Crystal record: CaCo2SiPb (I4mm)

CaCo2SiPb was built from CaCo2SiGe (I4mm) by replacing Ge by Sb, then replacing Sb by Pb.

How was it computed?
Structure relaxed by r2SCAN in our DFT code. Relaxed separately: the hybrid HSE06 (our DFT code), PBEsol (our DFT code) and the machine-learned potential MACE-MPA-0.

Computing times, on virtual CPUs of a shared Intel Xeon server
Method | k-points | One run
r2SCAN (our DFT code) | 9×9×9 | 2.4 min on 1 CPU
r2SCAN (VASP) | 9×9×9 | not given
PBEsol (our DFT code) | 9×9×9 | 84 s on 1 CPU
r2SCAN+rVV10 (our DFT code) | 9×9×9 | 1.9 min on 1 CPU
HSE06 (our DFT code) | 7×7×7 | 2.9 min on 4 CPUs
HISS (our DFT code) | 7×7×7 | 2.7 min on 4 CPUs
MACE-MPA-0 | n/a | under 1 s on 1 CPU
One run is the wall time to compute the 5-atom cell from scratch, at fixed geometry with those k-points, plus any analysis of its bands, orbitals and charges, which differs between methods.

The properties listed below are for a state with no moment on Co. HSE06 tends to make a metal's bands too wide and its moments too large, so a GGA is often nearer to measurement. The density of states is a broadened average over interpolated bands, and can be 20% or more from the value at the Fermi level itself.

What does the calculation predict?
Property | r2SCAN | HSE06 | PBEsol | MACE-MPA-0
Formation energy (eV/atom) | −0.197 | −0.042 | −0.288 | −0.209
Volume per atom (Å³) | 17.87 | 17.73 | 17.48 | 18.21
Bulk modulus (GPa) | n/a | n/a | 87 | 61
Density of states at E_F (states/eV per atom) | 0.36 | 0.22 | 0.44 | n/a
Shear modulus (GPa) | n/a | n/a | 48 | 34
Debye temperature from elasticity (K) | n/a | n/a | 324 | 276
Highest phonon at Γ (cm⁻¹) | 412 | 415 | 416 | 357

It has no band gap in r2SCAN. It has none in HSE06 or HISS either.

What is known of its stability?
At 0 K, r2SCAN finds no imaginary vibration at the zone centre.

Where are the atoms?
The crystal is tetragonal (I4mm). Its primitive cell in extended XYZ format, in Å:
5
Lattice="0.0003 -3.99 0 3.99 0.0003 0 -1.9948 -1.9952 5.6124" pbc="T T T"
Si 1.995 -1.995 1.602
Ca 0 -3.99 0.242
Co 1.995 -3.99 2.568
Co 0 -1.995 2.568
Pb 0 -3.99 4.192